Tetragonal In2SbTe from first principles

The starting structure is a calculated one from the Alexandria database (agm003907304).

How was it computed?
r2SCAN: meta-GGA DFT (our DFT code), gave the structure
HSE06: hybrid DFT (our DFT code), relaxed for itself

Computing times, on virtual CPUs of a shared Intel Xeon server
Method | k-points | One run
r2SCAN (our DFT code) | 9×9×7 | 56 s on 1 CPU
rSCAN (GPAW) | 9×9×7 | not given
TM (VASP) | 9×9×7 | not given
HSE06 (our DFT code) | 7×7×6 | 73 s on 4 CPUs
One run is the wall time to compute the 4-atom cell from scratch, at fixed geometry with those k-points, plus any analysis of its bands, orbitals and charges, which differs between methods.

The plasma energy is the unscreened one, from the bands' slopes on the Fermi surface, which was sampled on a fine grid of its own, and not on the k-mesh. It is not the plasmon's energy, which is shifted by transitions between bands. Among metals that have been measured, Drude fits to optical data mostly come within 10% of such values for simple and noble metals. They are up to about 40% lower for transition metals and their compounds, and lower still for strongly correlated ones. The mean over directions is a root mean square. The resistivity is only the part that phonons cause in a perfect, ordered crystal, by the Boltzmann equation with harmonic phonons and no thermal expansion. In tests, half of 74 compounds measured 1.1 to 2 times r2SCAN's value, or 1.2 to 2.1 times PBEsol's, in part from their defects. A quarter measured more, carbides often several times as much, and a few about a third less than was computed. The mean over directions is the inverse of the mean conductivity, and is near a polycrystal's value. HSE06 tends to make a metal's bands too wide and its moments too large, so a GGA is often nearer to measurement.

Where are the atoms?
data_In2SbTe
_symmetry_space_group_name_H-M 'P4/mmm'
_symmetry_Int_Tables_number 123
_cell_length_a 4.364
_cell_length_b 4.364
_cell_length_c 6.098
_cell_angle_alpha 90
_cell_angle_beta 90
_cell_angle_gamma 90
loop_
_atom_site_label
_atom_site_fract_x
_atom_site_fract_y
_atom_site_fract_z
In1 0 0 0
In2 0.5 0.5 0.5
Sb1 0 0 0.5
Te1 0.5 0.5 0

What is known of its stability?
At 0 K, r2SCAN finds no imaginary vibration in a supercell of 72 atoms.

What does the calculation predict?
Property | r2SCAN | HSE06
Formation energy (eV/atom) | −0.248 | −0.214
Volume per atom (Å³) | 29.03 | 28.80
Resistivity from phonons at 300 K (mean over directions), in μΩ cm | 21.5 | n/a
Drude plasma energy (mean over directions), in eV | 5.86 | n/a

It has no band gap in r2SCAN, and the states at the Fermi level are mainly Sb p, In p and In s. It has none in HSE06 either.